Relaxed structures from a DFT study of interstitial Ta in Pb2ZrTiO6 (R3m)

They can include metastable forms and reference structures, such as a clean host or a free molecule. Learned potentials proposed many of the starting structures, and made any amorphous part.

A periodic cell (O78Pb26TaTi13Zr13, charge +5), relaxed in r2SCAN:
131
Lattice="11.4679 -3.3105 4.7477 8.6009 1.6552 -9.4954 2.867 8.2762 9.4954" pbc="T T T"
O 9.909 2.555 -7.509
Ti 8.665 1.675 -6.188
O 15.744 0.811 -5.363
O 12.902 0.795 -5.335
O 10.019 0.874 -5.264
O 8.455 3.337 -5.326
O 7.208 0.855 -5.236
Pb 11.559 3.298 -4.828
Zr 11.481 0.008 -3.888
Zr 17.078 0.168 -3.918
Zr 8.62 4.9 -3.9
O 12.907 -1.029 -2.89
O 18.602 -0.927 -2.904
O 15.58 -0.721 -2.869
O 11.559 1.745 -2.853
O 5.647 1.761 -2.873
O 10.072 3.971 -2.901
O 7.02 4.144 -2.884
O 12.78 4.19 -2.875
O 17.236 1.82 -2.836
Pb 11.729 6.544 -2.582
Pb 8.689 1.61 -2.489
Pb 14.359 1.746 -2.441
Ti 14.296 -1.58 -1.524
Ti 5.742 3.276 -1.508
Ti 11.462 3.3 -1.532
Ti 17.23 3.319 -1.479
O 2.75 0.012 -0.575
O 8.513 0.003 -0.561
O 14.212 0.01 -0.555
O 10.051 2.426 -0.574
O 4.26 2.495 -0.581
O 7.147 2.513 -0.566
O 12.891 2.546 -0.553
O 15.764 2.486 -0.553
O 11.342 4.979 -0.614
O 12.957 7.346 -0.586
O 18.647 2.612 -0.502
O 17.094 4.994 -0.532
O 10.028 7.619 -0.392
Pb 5.804 -0.012 -0.088
Pb 17.259 -0.045 -0.113
Pb 11.498 0.052 -0.089
Pb 14.497 4.936 -0.115
Pb 8.63 4.952 -0.065
Zr 8.598 1.673 0.834
Zr 11.558 6.491 0.8
Ti 10.072 9.158 0.79
Zr 2.858 1.62 0.895
Zr 14.301 1.665 0.868
O 2.793 3.441 1.829
O 11.383 8.367 1.838
O 10.05 0.68 1.853
O 4.372 0.811 1.894
O 7.065 0.796 1.861
O 12.738 0.833 1.882
O 15.808 0.787 1.872
O 8.518 3.416 1.875
O 14.435 3.412 1.897
O 20.149 3.377 1.905
O 12.933 5.631 1.905
O 9.974 5.674 1.853
O 7.253 5.829 1.867
O 15.602 5.885 1.853
O 11.422 -1.651 1.963
O 18.638 5.82 2.042
Pb 14.607 -1.618 2.161
Pb 8.74 -1.461 2.186
Pb 17.081 3.093 2.174
Pb 14.508 8.213 2.225
Pb 5.803 3.203 2.269
Pb 11.582 3.42 2.263
Pb 8.128 8.013 2.38
Ta 20.002 4.923 3.035
Ti 5.723 -0.011 3.21
Ti 11.434 0.091 3.233
Ti 8.634 4.91 3.198
Ti 14.37 4.992 3.228
Pb 11.942 -3.008 3.837
O 12.816 -0.866 4.182
O 9.969 -0.768 4.161
O 5.686 1.647 4.179
O 11.411 1.663 4.217
O 17.094 1.655 4.16
O 4.268 4.126 4.17
O 7.155 4.133 4.154
O 12.926 4.112 4.171
O 18.674 4.062 4.18
O 10.006 4.157 4.192
O 15.796 4.249 4.203
O 8.465 6.636 4.158
O 14.265 6.642 4.167
O 20.149 6.54 4.387
Pb 14.355 1.585 4.646
Pb 8.689 1.758 4.71
Pb 5.8 6.614 4.672
Pb 17.167 6.613 4.678
Pb 11.527 6.678 4.674
Zr 17.145 3.265 5.534
Zr 5.787 3.295 5.578
Zr 11.515 3.348 5.589
Zr 8.656 8.273 5.596
O 15.606 2.484 6.606
O 17.325 5.034 6.617
O 5.661 5.108 6.569
O 11.495 5.091 6.625
O 10.062 7.343 6.633
O 6.993 7.491 6.588
O 12.756 7.499 6.612
O 7.214 2.433 6.651
O 12.884 2.442 6.717
O 9.915 2.589 6.671
O 4.235 7.438 6.734
Pb 11.613 -0.094 6.949
Pb 14.387 4.989 6.947
Pb 8.747 4.929 7.003
Ti 14.383 1.618 7.944
Ti 5.799 6.574 7.957
Ti 11.464 6.626 7.98
O 12.863 0.824 8.91
O 14.234 3.272 8.942
O 7.182 5.85 8.909
O 10.031 5.779 8.924
O 15.768 5.752 8.899
O 18.612 5.822 8.9
O 12.912 5.863 8.906
Pb 11.644 3.067 9.017
Zr 14.298 4.948 10.213
Zr 8.634 4.978 10.332
O 8.505 6.757 11.326
O 12.78 4.162 11.407

A periodic cell (O78Pb26TaTi13Zr13, atomic moments summing to 0.7 μB), relaxed in r2SCAN:
131
Lattice="11.4679 -3.3105 4.7477 8.6009 1.6552 -9.4954 2.867 8.2762 9.4954" pbc="T T T"
O 9.974 2.406 -7.558
Ti 8.592 1.633 -6.249
O 9.971 0.818 -5.26
O 15.719 0.773 -5.315
O 7.1 0.935 -5.315
O 12.844 0.947 -5.291
O 8.575 3.336 -5.295
Pb 11.527 3.214 -4.794
Zr 11.466 -0.039 -3.864
Zr 17.166 -0.006 -3.881
Zr 8.682 4.941 -3.863
O 13.029 -0.846 -2.882
O 18.765 -0.747 -2.868
O 5.722 1.745 -2.885
O 17.139 1.755 -2.89
O 12.87 3.991 -2.857
O 7.098 4.083 -2.885
O 10.161 4.099 -2.863
O 15.739 -0.963 -2.848
O 11.434 1.723 -2.848
Pb 8.575 1.634 -2.452
Pb 14.261 1.686 -2.494
Pb 11.466 6.697 -2.431
Ti 5.721 3.284 -1.572
Ti 17.137 3.322 -1.61
Ti 14.322 -1.656 -1.509
Ti 11.455 3.335 -1.493
O 8.72 -0.019 -0.55
O 14.371 -0.008 -0.585
O 7.158 2.358 -0.588
O 12.844 2.434 -0.555
O 18.543 2.441 -0.566
O 4.281 2.453 -0.553
O 10.011 2.537 -0.555
O 15.71 2.554 -0.588
O 11.491 4.988 -0.573
O 12.901 7.468 -0.564
O 2.894 0.004 -0.532
O 10.085 7.496 -0.533
Pb 17.355 -0.028 -0.119
Pb 5.71 0.133 -0.083
Pb 11.439 0.062 -0.079
Pb 14.401 5.149 -0.124
Pb 8.585 5.004 -0.042
Zr 14.295 1.638 0.772
Zr 2.85 1.615 0.909
Zr 8.571 1.673 0.851
Zr 11.456 6.634 0.883
Pb 17.723 3.694 1.505
O 12.849 0.704 1.847
O 15.75 5.683 1.824
O 11.345 -1.532 1.881
O 7.088 0.763 1.879
O 15.824 0.762 1.949
O 4.417 0.85 1.881
O 10.164 0.894 1.866
O 8.487 3.426 1.859
O 10 5.663 1.876
O 7.322 5.875 1.908
O 13.05 5.862 1.857
O 11.431 8.396 1.907
O 2.842 3.365 2.02
O 14.272 3.378 1.991
O 20.096 3.383 1.99
O 18.768 5.956 2.01
Pb 8.582 -1.738 2.283
Pb 14.322 -1.59 2.331
Pb 5.739 3.239 2.283
Pb 11.385 3.339 2.297
Pb 8.436 8.259 2.262
Pb 14.31 8.253 2.31
Ta 15.786 2.492 3.122
Ti 5.725 -0.014 3.248
Ti 11.376 -0.006 3.186
Ti 8.553 4.988 3.237
Ti 14.288 4.978 3.198
Ti 20.079 4.983 3.285
O 14.395 6.705 4.141
O 12.858 -0.834 4.186
O 9.973 -0.721 4.177
O 5.752 1.68 4.154
O 11.491 1.677 4.159
O 9.965 4.064 4.152
O 7.104 4.202 4.166
O 12.819 4.26 4.202
O 8.674 6.607 4.216
O 20.254 6.669 4.202
O 17.272 1.591 4.295
O 4.241 4.116 4.271
O 15.729 4.227 4.302
O 18.696 4.261 4.292
Pb 8.587 1.646 4.643
Pb 17.168 6.527 4.684
Pb 5.744 6.646 4.718
Pb 11.464 6.631 4.697
Pb 22.857 6.62 4.716
Pb 13.826 1.39 4.842
Zr 5.711 3.332 5.618
Zr 17.148 3.277 5.627
Zr 11.405 3.369 5.617
Zr 8.596 8.283 5.61
O 7.25 2.436 6.565
O 9.934 2.387 6.588
O 11.287 5.091 6.623
O 12.854 7.29 6.628
O 4.414 7.459 6.647
O 10.18 7.525 6.635
O 12.929 2.576 6.735
O 5.7 5.055 6.661
O 17.197 5.06 6.657
O 7.121 7.356 6.658
O 15.702 2.463 6.783
Pb 14.373 4.885 7.034
Pb 8.594 5.017 7.034
Pb 11.365 -0.035 7.084
Ti 14.38 1.633 8.026
Ti 11.468 6.638 7.987
Ti 5.726 6.659 7.999
O 8.542 3.349 8.833
O 12.829 5.681 8.92
O 15.723 5.819 8.919
O 9.975 5.881 8.917
O 12.82 0.939 8.966
O 14.312 3.309 9.002
O 18.581 5.717 8.953
O 7.106 5.751 8.961
Pb 11.751 3.327 9.279
Zr 14.357 5 10.376
Zr 8.624 5.067 10.356
O 12.86 4.052 11.356
O 8.5 6.753 11.398

A periodic cell (O78Pb26TaTi13Zr13, charge +4, atomic moments summing to 0.8 μB), relaxed in r2SCAN:
131
Lattice="11.4679 -3.3105 4.7477 8.6009 1.6552 -9.4954 2.867 8.2762 9.4954" pbc="T T T"
O 9.935 2.552 -7.53
Ti 8.678 1.669 -6.198
O 15.781 0.816 -5.355
O 12.935 0.772 -5.345
O 10.047 0.881 -5.272
O 8.492 3.333 -5.323
O 7.225 0.851 -5.233
Pb 11.562 3.322 -4.828
Zr 11.501 0.017 -3.896
Zr 17.123 0.146 -3.911
Zr 8.639 4.908 -3.897
O 12.932 -0.994 -2.897
O 18.633 -0.91 -2.878
O 15.613 -0.736 -2.853
O 5.674 1.75 -2.86
O 11.592 1.757 -2.861
O 10.09 3.97 -2.9
O 7.044 4.132 -2.89
O 12.788 4.209 -2.891
O 17.301 1.811 -2.848
Pb 11.745 6.534 -2.566
Pb 8.714 1.606 -2.488
Pb 14.372 1.732 -2.452
Ti 14.322 -1.584 -1.52
Ti 5.781 3.28 -1.522
Ti 11.487 3.299 -1.528
Ti 17.252 3.312 -1.487
O 2.846 -0.007 -0.561
O 8.554 -0.008 -0.554
O 14.201 0.02 -0.561
O 10.083 2.434 -0.574
O 15.82 2.444 -0.56
O 4.287 2.51 -0.578
O 7.177 2.522 -0.566
O 12.948 2.589 -0.57
O 11.369 4.986 -0.615
O 12.988 7.354 -0.59
O 18.712 2.616 -0.535
O 17.122 4.974 -0.529
O 10.073 7.608 -0.408
Pb 17.279 -0.051 -0.117
Pb 5.815 -0.021 -0.081
Pb 11.527 -0.019 -0.08
Pb 8.658 4.941 -0.051
Pb 14.508 4.952 -0.114
Zr 8.628 1.66 0.834
Zr 11.578 6.502 0.816
Ti 10.107 9.152 0.796
Zr 2.891 1.615 0.893
Zr 14.325 1.665 0.852
O 2.851 3.437 1.83
O 15.633 5.889 1.849
O 11.454 -1.594 1.872
O 10.065 0.701 1.878
O 4.395 0.794 1.894
O 7.081 0.812 1.869
O 15.814 0.762 1.862
O 12.757 0.874 1.882
O 8.585 3.404 1.865
O 14.508 3.412 1.881
O 20.201 3.38 1.91
O 12.965 5.615 1.894
O 9.979 5.697 1.852
O 7.228 5.752 1.885
O 11.436 8.35 1.863
O 18.66 5.79 2.046
Pb 14.649 -1.634 2.147
Pb 8.783 -1.483 2.195
Pb 17.066 3.144 2.193
Pb 14.531 8.221 2.225
Pb 5.851 3.212 2.267
Pb 11.562 3.389 2.265
Pb 8.137 7.992 2.396
Ta 20.034 4.916 3.058
Ti 5.758 -0.012 3.216
Ti 11.474 0.094 3.225
Ti 8.659 4.91 3.219
Ti 14.383 4.988 3.228
Pb 11.984 -2.99 3.833
O 10.029 -0.817 4.147
O 17.086 1.659 4.146
O 12.879 -0.798 4.184
O 5.695 1.631 4.186
O 11.411 1.665 4.212
O 18.715 4.048 4.208
O 4.331 4.148 4.155
O 7.221 4.059 4.161
O 10.059 4.133 4.161
O 12.964 4.09 4.165
O 15.844 4.246 4.166
O 8.531 6.573 4.223
O 14.283 6.631 4.17
O 20.157 6.534 4.389
Pb 14.421 1.512 4.598
Pb 8.716 1.756 4.697
Pb 5.779 6.627 4.714
Pb 17.186 6.618 4.681
Pb 11.546 6.67 4.675
Zr 17.163 3.258 5.547
Zr 5.814 3.288 5.582
Zr 11.553 3.334 5.585
Zr 8.684 8.257 5.598
O 15.598 2.497 6.584
O 17.265 5.037 6.614
O 5.732 5.086 6.578
O 11.495 5.094 6.599
O 7.039 7.483 6.605
O 12.783 7.5 6.61
O 7.225 2.394 6.661
O 9.92 2.61 6.653
O 4.312 7.4 6.651
O 10.098 7.365 6.65
O 12.859 2.42 6.77
Pb 14.451 4.988 6.943
Pb 11.615 -0.106 6.954
Pb 8.774 4.922 6.992
Ti 14.411 1.606 7.937
Ti 5.841 6.575 7.967
Ti 11.492 6.617 7.978
O 12.928 0.791 8.93
O 14.265 3.271 8.934
O 7.22 5.831 8.911
O 10.063 5.763 8.918
O 12.933 5.838 8.888
O 15.765 5.766 8.884
Pb 11.673 3.057 8.99
O 18.595 5.852 8.963
Zr 14.318 4.933 10.221
Zr 8.669 4.97 10.333
O 8.553 6.751 11.318
O 12.812 4.196 11.435

A periodic cell (O36Pb12TaTi6Zr6, atomic moments summing to 0.7 μB), relaxed in r2SCAN:
61
Lattice="5.7339 -6.621 -4.7477 -2.867 8.2762 -4.7477 5.7339 6.621 4.7477" pbc="T T T"
O 4.223 2.406 -7.555
Ti 2.843 1.73 -6.284
O 2.817 3.269 -5.288
O 4.285 5.633 -5.332
O 1.358 5.828 -5.252
O 5.643 -1.729 -5.208
O 4.178 0.816 -5.175
O 7.005 5.666 -5.222
Pb 2.86 -1.338 -5.103
Pb 5.652 3.502 -5.062
Zr 5.763 0.033 -3.958
Zr 8.513 4.948 -3.974
Zr 2.825 4.964 -4.017
Pb -0.521 6.874 -3.27
O 7.115 3.831 -2.982
O 4.361 3.975 -2.952
O 4.177 -0.893 -2.86
O 4.2 9.11 -2.87
O 1.371 4.015 -2.795
O 2.892 6.665 -2.751
O 7.158 8.941 -2.818
O 1.449 9.064 -2.814
Pb 5.987 -3.128 -2.659
O 7.103 -0.904 -2.666
O 5.551 1.584 -2.661
Pb 3.097 1.781 -2.651
O 8.558 6.539 -2.697
Pb 8.722 1.759 -2.612
Pb 5.755 6.839 -2.549
Ti 2.967 -1.625 -1.667
Ti 5.831 3.322 -1.669
Ti 0.017 3.284 -1.603
Ti 2.828 8.316 -1.631
Ti 8.6 -1.558 -1.462
Ta 1.479 5.707 -1.546
O 5.96 4.945 -0.734
O 9.991 2.269 -0.616
O 7.098 2.367 -0.561
O 4.376 7.529 -0.556
O 3.001 9.957 -0.594
O 2.818 -0.02 -0.524
O 1.283 2.376 -0.468
O 4.237 2.595 -0.538
O 7.188 7.395 -0.511
O 4.248 12.444 -0.504
Pb 5.906 0.201 -0.352
O 1.494 7.532 -0.446
O 8.376 -0.133 -0.312
Pb 5.512 9.873 -0.236
Pb 3.509 4.767 0.107
Zr 2.896 1.664 0.788
Zr 8.63 1.713 0.848
Zr 5.748 6.624 0.823
O 2.74 3.397 1.898
O 7.177 5.686 1.897
O 5.708 8.307 1.892
O 4.306 10.606 1.865
O 8.472 3.347 2
Pb 5.97 3.362 2.223
O 4.245 5.979 2.306
Pb 5.721 6.869 4.318

A periodic cell (O36Pb12TaTi6Zr6, charge +5), relaxed in HSE06:
61
Lattice="5.7339 -6.621 -4.7477 -2.867 8.2762 -4.7477 5.7339 6.621 4.7477" pbc="T T T"
O 4.196 2.556 -7.522
Ti 2.935 1.642 -6.21
O 5.622 -1.653 -5.281
O 4.26 0.82 -5.318
O 2.714 3.303 -5.34
O 4.331 5.725 -5.325
O 1.414 5.945 -5.265
O 7.169 5.978 -5.157
Pb 3.037 -1.554 -4.9
Pb 5.868 3.233 -4.919
Zr 2.796 4.927 -4.025
Ti 7.216 7.513 -3.979
Zr 5.808 -0.017 -3.934
O 4.119 -0.736 -2.925
O 5.571 1.785 -2.938
O 7.065 4.04 -2.901
O 2.985 6.695 -2.88
O 8.491 6.71 -2.923
O 1.438 8.877 -2.945
O 7.154 9.016 -2.944
O 4.117 9.239 -2.858
O 1.292 4.16 -2.839
O 4.291 4.216 -2.809
Pb 5.837 -3.599 -2.688
O 7.166 -0.794 -2.699
Pb 3.149 1.569 -2.664
Pb 8.86 1.752 -2.604
Pb 5.263 6.272 -2.488
Pb 0.15 6.701 -2.547
Ta 8.545 -1.692 -1.727
Ti 2.926 -1.72 -1.551
Ti 5.814 3.226 -1.635
Ti 2.872 8.318 -1.563
Ti -0.004 3.415 -1.542
Pb 0.459 0.311 -0.944
O 2.698 0.028 -0.63
O 7.068 2.438 -0.586
O 4.223 2.513 -0.612
O 9.958 2.547 -0.592
O 5.576 4.953 -0.63
O 1.38 7.483 -0.611
O 4.28 7.517 -0.607
O 2.697 9.934 -0.589
O 4.353 12.292 -0.602
O 1.304 2.48 -0.505
Pb 3.027 4.644 -0.463
O 7.214 7.485 -0.503
O 8.676 -0.09 -0.36
Pb 5.835 9.802 -0.167
Pb 5.754 -0.026 -0.095
Zr 5.752 6.581 0.69
Zr 2.888 1.578 0.818
Zr 8.499 1.804 0.762
Zr 2.961 11.481 0.787
O 2.872 3.385 1.868
O 8.585 3.471 1.859
O 4.178 5.806 1.898
O 4.332 10.572 1.863
O 7.068 5.733 1.978
O 5.683 8.259 1.96
Pb 5.947 3.338 2.196

A periodic cell (O36Pb12TaTi6Zr6, charge +4, net moment 1 μB), relaxed in HSE06:
61
Lattice="5.7339 -6.621 -4.7477 -2.867 8.2762 -4.7477 5.7339 6.621 4.7477" pbc="T T T"
O 4.192 2.542 -7.534
Ti 2.926 1.629 -6.232
O 2.715 3.301 -5.351
O 5.644 -1.63 -5.311
O 4.242 0.831 -5.298
O 4.337 5.737 -5.298
O 1.433 5.879 -5.332
O 7.175 5.965 -5.166
Pb 3.001 -1.541 -4.885
Pb 5.87 3.246 -4.91
Zr 2.787 4.92 -4.014
Ti 7.228 7.512 -3.995
Zr 5.799 -0.021 -3.935
Zr 8.689 4.881 -3.945
O 4.139 -0.76 -2.939
O 5.583 1.771 -2.92
O 7.041 4.052 -2.901
O 1.275 4.153 -2.863
O 2.863 6.697 -2.883
O 8.517 6.704 -2.902
O 1.444 8.945 -2.919
O 7.159 9.046 -2.93
O 4.119 9.202 -2.86
O 4.245 4.149 -2.806
Pb 5.741 -3.607 -2.67
O 7.18 -0.823 -2.733
Pb 3.175 1.606 -2.647
Pb 8.908 1.721 -2.619
Pb 0.158 6.704 -2.556
Pb 5.234 6.292 -2.481
Ta 8.539 -1.692 -1.712
Ti 2.924 -1.725 -1.551
Ti 5.826 3.234 -1.615
Ti -0.014 3.434 -1.545
Ti 2.855 8.324 -1.55
Pb 0.502 0.337 -0.967
O 2.809 0.004 -0.602
O 7.082 2.443 -0.579
O 4.235 2.506 -0.6
O 10 2.526 -0.591
O 5.59 4.911 -0.585
O 1.355 7.518 -0.603
O 4.23 7.511 -0.576
O 2.708 9.95 -0.584
O 4.347 12.329 -0.606
O 1.365 2.547 -0.523
Pb 3.01 4.618 -0.464
O 7.182 7.481 -0.526
O 8.678 -0.075 -0.389
Pb 5.857 9.76 -0.17
Pb 5.705 -0.02 -0.08
Zr 5.749 6.566 0.687
Zr 2.865 1.59 0.831
Zr 8.501 1.774 0.77
O 2.926 3.386 1.893
O 8.614 3.45 1.852
O 7.119 5.716 1.912
O 4.199 5.818 1.925
O 5.65 8.301 1.879
O 4.317 10.608 1.892
Pb 5.927 3.339 2.198

A periodic cell (O36Pb12TaTi6Zr6, charge +3), relaxed in HSE06:
61
Lattice="5.7339 -6.621 -4.7477 -2.867 8.2762 -4.7477 5.7339 6.621 4.7477" pbc="T T T"
O 4.192 2.546 -7.546
Ti 2.921 1.632 -6.25
O 2.696 3.288 -5.356
O 1.473 5.833 -5.395
O 5.611 -1.607 -5.333
O 4.226 0.848 -5.29
O 4.368 5.72 -5.266
O 7.197 5.959 -5.19
Pb 2.979 -1.548 -4.881
Pb 5.871 3.24 -4.898
Zr 2.793 4.926 -4.023
Ti 7.235 7.506 -4.02
Zr 5.784 -0.011 -3.929
Zr 8.68 4.886 -3.94
O 4.136 -0.772 -2.944
O 5.607 1.755 -2.916
O 6.994 4.096 -2.9
O 1.254 4.174 -2.882
O 2.771 6.71 -2.909
O 8.539 6.71 -2.914
O 1.448 8.995 -2.893
O 7.166 9.052 -2.935
O 7.17 -0.88 -2.759
O 4.179 4.053 -2.797
O 4.127 9.18 -2.846
Pb 5.636 -3.579 -2.677
Pb 3.147 1.668 -2.63
Pb 8.93 1.709 -2.645
Pb 0.165 6.708 -2.577
Pb 5.267 6.305 -2.483
Ta 8.53 -1.694 -1.704
Ti 5.828 3.232 -1.586
Ti 2.924 -1.709 -1.544
Ti -0.012 3.45 -1.542
Ti 2.849 8.324 -1.542
Pb 0.515 0.374 -0.925
O 7.111 2.433 -0.594
O 4.263 2.463 -0.596
O 10.059 2.485 -0.596
O 1.347 7.505 -0.603
O 2.692 9.947 -0.565
O 4.365 12.308 -0.609
O 2.916 -0.069 -0.521
O 1.438 2.678 -0.506
Pb 3.012 4.668 -0.519
O 5.631 4.85 -0.516
O 7.166 7.449 -0.548
O 4.209 7.534 -0.541
O 8.669 -0.087 -0.397
Pb 5.829 9.758 -0.183
Pb 5.627 -0.008 -0.097
Zr 5.757 6.555 0.697
Zr 8.486 1.742 0.769
Zr 2.86 1.624 0.85
O 8.667 3.423 1.83
O 5.634 8.341 1.809
O 3.011 3.389 1.926
O 7.13 5.667 1.906
O 4.199 5.859 1.948
O 4.293 10.622 1.914
Pb 5.903 3.354 2.195

A periodic cell (O36Pb12TaTi6Zr6, charge +1), relaxed in HSE06:
61
Lattice="5.7339 -6.621 -4.7477 -2.867 8.2762 -4.7477 5.7339 6.621 4.7477" pbc="T T T"
O 4.24 2.425 -7.625
Ta 1.549 3.976 -6.363
Ti 2.818 1.661 -6.33
O 5.678 -1.691 -5.295
O 4.303 0.687 -5.308
O 1.434 5.687 -5.298
O 7.199 5.803 -5.297
O 4.389 5.91 -5.248
O 3.003 3.304 -5.135
Pb 3.054 -1.45 -4.928
Pb 5.657 3.447 -4.789
Zr 5.689 0.115 -3.883
Zr 8.549 5.009 -3.875
Zr 2.821 4.968 -3.819
Pb 6.304 -2.902 -3.206
O 4.262 -0.904 -2.877
O 5.672 1.832 -2.915
O 7.087 4.107 -2.851
O 2.882 6.736 -2.867
O 8.673 6.674 -2.853
O 1.55 9.038 -2.888
O 4.264 8.989 -2.91
O 7.184 9.039 -2.897
O 7.352 -0.639 -2.825
O 4.417 4.187 -2.816
O 1.461 4.028 -2.705
Pb 8.489 1.563 -2.536
Pb 2.856 1.842 -2.456
Pb -0.195 6.594 -2.471
Pb 5.626 6.666 -2.449
Ti -0.039 3.309 -1.567
Ti 2.723 8.261 -1.584
Ti 2.788 -1.595 -1.511
Ti 8.645 -1.627 -1.451
Ti 5.722 3.359 -1.505
O 2.87 -0.032 -0.556
O 8.693 0.023 -0.584
O 7.114 2.41 -0.623
O 4.269 2.505 -0.596
O 1.437 7.437 -0.574
O 2.831 9.911 -0.608
O 4.313 12.443 -0.56
O 1.365 2.432 -0.454
O 10.056 2.499 -0.523
O 5.711 4.926 -0.517
O 4.241 7.357 -0.535
O 7.161 7.392 -0.541
Pb 5.809 -0.08 -0.081
Pb 0.082 0.132 -0.118
Pb 3.014 5.174 -0.126
Pb 5.17 9.566 0.037
Zr 8.52 1.673 0.715
Zr 2.924 1.638 0.854
Zr 5.831 6.558 0.889
O 7.297 5.64 1.895
O 4.3 5.678 1.878
O 4.4 10.754 1.934
O 2.956 3.353 1.954
O 5.77 8.284 1.991
O 8.732 3.259 2.056
Pb 5.637 3.356 2.303

A periodic cell (O36Pb12TaTi6Zr6, net moment 1 μB), relaxed in HSE06:
61
Lattice="5.7339 -6.621 -4.7477 -2.867 8.2762 -4.7477 5.7339 6.621 4.7477" pbc="T T T"
O 4.319 2.293 -7.601
Ti 2.812 1.628 -6.304
Ta 1.399 4.131 -6.341
O 4.263 0.703 -5.297
O 7.155 5.737 -5.263
O 5.631 -1.702 -5.193
O 2.962 3.249 -5.234
O 1.384 5.886 -5.197
O 4.369 5.921 -5.227
Pb 3.082 -1.534 -4.934
Pb 5.657 3.504 -4.799
Zr 5.752 0.121 -3.895
Zr 2.74 4.905 -3.873
Zr 8.575 5.014 -3.863
Pb 6.292 -2.913 -3.133
O 4.197 -0.807 -2.858
O 5.552 1.811 -2.877
O 4.436 4.251 -2.873
O 2.879 6.683 -2.879
O 4.264 8.919 -2.899
O 1.552 8.997 -2.904
O 7.293 -0.708 -2.802
O 7.127 3.995 -2.843
O 7.274 9.056 -2.796
O 8.633 6.613 -2.739
O 1.431 4.016 -2.636
Pb 3.013 1.626 -2.486
Pb 5.49 6.567 -2.528
Pb -0.183 6.712 -2.495
Pb 8.638 1.69 -2.435
Ti 2.851 -1.658 -1.572
Ti 2.745 8.247 -1.593
Ti 0.019 3.308 -1.542
Ti 5.764 3.324 -1.49
Ti 8.65 -1.611 -1.446
O 2.756 0.088 -0.611
O 7.064 2.389 -0.559
O 4.211 2.561 -0.593
O 4.172 7.236 -0.588
O 1.374 7.466 -0.599
O 2.915 9.873 -0.614
O 8.71 0.005 -0.548
O 9.913 2.562 -0.533
O 5.7 4.921 -0.522
O 7.171 7.455 -0.481
O 4.247 12.469 -0.534
O 1.255 2.478 -0.285
Pb 0.226 0.153 -0.239
Pb 3.086 5.087 -0.168
Pb 5.849 -0.125 -0.089
Pb 5.207 9.525 0.032
Zr 8.583 1.647 0.819
Zr 2.947 1.637 0.856
Zr 5.813 6.613 0.876
O 4.281 5.631 1.878
O 7.196 5.705 1.925
O 4.402 10.708 1.921
O 2.864 3.333 1.991
O 8.561 3.42 1.968
O 5.749 8.22 2.207
Pb 5.74 3.464 2.313

A periodic cell (O36Pb12TaTi6Zr6, charge -1), relaxed in HSE06:
61
Lattice="5.7339 -6.621 -4.7477 -2.867 8.2762 -4.7477 5.7339 6.621 4.7477" pbc="T T T"
O 4.379 2.258 -7.588
Ti 2.841 1.61 -6.319
Ta 1.374 4.145 -6.338
O 4.31 0.71 -5.305
O 3 3.219 -5.281
O 7.17 5.737 -5.283
O 1.349 5.963 -5.25
O 4.387 5.919 -5.214
O 5.621 -1.733 -5.087
Pb 3.036 -1.506 -4.905
Pb 5.613 3.512 -4.785
Pb 2.988 8.122 -4.829
Zr 5.771 0.129 -3.916
Zr 2.625 4.86 -3.927
Zr 8.612 4.987 -3.886
Pb 6.292 -2.921 -3.08
O 4.15 -0.693 -2.86
O 5.589 1.822 -2.875
O 4.388 4.245 -2.902
O 2.825 6.659 -2.942
O 4.221 8.863 -2.948
O 1.538 8.999 -2.89
O 7.236 -0.827 -2.819
O 7.123 4.026 -2.847
O 7.334 9.036 -2.782
O 8.686 6.566 -2.733
O 1.421 4.009 -2.551
Pb 5.416 6.464 -2.611
Pb 3.037 1.62 -2.503
Pb -0.178 6.753 -2.512
O 0.064 1.541 -2.351
Pb 8.711 1.742 -2.365
Ti 2.84 -1.593 -1.601
Ti 2.762 8.246 -1.604
Ti 0.026 3.289 -1.501
Ti 5.799 3.312 -1.475
Ti 8.657 -1.598 -1.443
O 4.139 7.132 -0.692
O 2.709 0.142 -0.627
O 4.226 2.547 -0.597
O 1.387 7.449 -0.61
O 2.991 9.826 -0.591
O 4.231 12.504 -0.55
O 8.694 0.013 -0.549
O 7.078 2.441 -0.517
O 9.891 2.56 -0.506
O 5.673 4.92 -0.526
O 7.229 7.424 -0.464
Pb 0.217 0.157 -0.273
O 1.248 2.512 -0.189
Pb 3.097 5.053 -0.239
Pb 5.321 9.496 -0.008
Zr 5.754 6.713 0.837
Zr 2.952 1.649 0.859
Zr 8.594 1.653 0.928
O 8.578 3.518 1.944
O 4.254 5.669 1.863
O 7.133 5.716 1.9
O 4.404 10.634 1.915
O 2.821 3.352 1.987
Pb 5.775 3.574 2.294
